Li2CuPS4 (I-42m)

This crystal was derived from Li2CuAsS4 (I-42m) by replacing As by P.

Method
VASP relaxed the cell in r2SCAN, with PBE PAW potentials (Li_sv, P, S, Cu), a 520 eV cutoff, Gaussian smearing of 0.02 eV. That geometry also served for the hybrid HSE06 (VASP). A copy was also relaxed with PBEsol (VASP).

Computing times, on virtual CPUs of a shared AMD EPYC server
Method | k-points | One run
r2SCAN (VASP) | 7×7×7 | not given
r2SCAN (GPAW) | 7×7×7 | 7 min on 2 CPUs
PBEsol (VASP) | 7×7×7 | not given
MS2 (GPAW) | 7×7×7 | 8.4 min on 2 CPUs
mTASK (VASP) | 7×7×7 | not given
PBEsol0 (VASP) | 4×4×4 | not given
HSE06 (VASP) | 3×3×3 | not given
One run is the wall time to compute the 8-atom cell from scratch, at fixed geometry with those k-points, plus any analysis of its bands, orbitals and charges, which differs between methods. Semilocal runs correct the energies, forces and stresses of HSE06 (VASP) for a coarse k-mesh, and a single run's time leaves them out.

The formation energy's elemental references include orthorhombic P and the S8 molecule. The HSE06 k-mesh is coarse, which can put its gap about 0.1 eV off.

Structure
{"space_group": "I-42m (No. 121)", "abc_angstrom": [5.172, 5.172, 10.917], "angles": [90, 90, 90], "sites": [["Li", "4d", 0, 0.5, 0.25], ["S", "8i", 0.2724, 0.2724, 0.111], ["Cu", "2a", 0, 0, 0], ["P", "2b", 0, 0, 0.5]]}

Li has 4 S at 2.38 Å; Cu has 4 S at 2.33 Å; P has 4 S at 2.06 Å.

Properties
Property | Method and value
Band gap (eV) | r2SCAN gives 1.95, HSE06 gives 2.96, PBEsol gives 1.72
Formation energy (eV/atom) | r2SCAN gives −0.843, PBEsol gives −0.724
Volume per atom (Å³) | r2SCAN gives 18.25, PBEsol gives 17.94
Harmonic-mean electron mass (m_e) | r2SCAN gives 0.525, HSE06 gives 0.537, PBEsol gives 0.476
Harmonic-mean hole mass (m_e) | r2SCAN gives 2.00, HSE06 gives 1.83, PBEsol gives 2.02

In r2SCAN the gap is indirect; the valence edge is mainly Cu d and S p; the conduction edge is mainly S p and P s.

Stability
At 0 K, the machine-learned potential MACE-MPA-0 finds no imaginary vibration in a supercell of 64 atoms.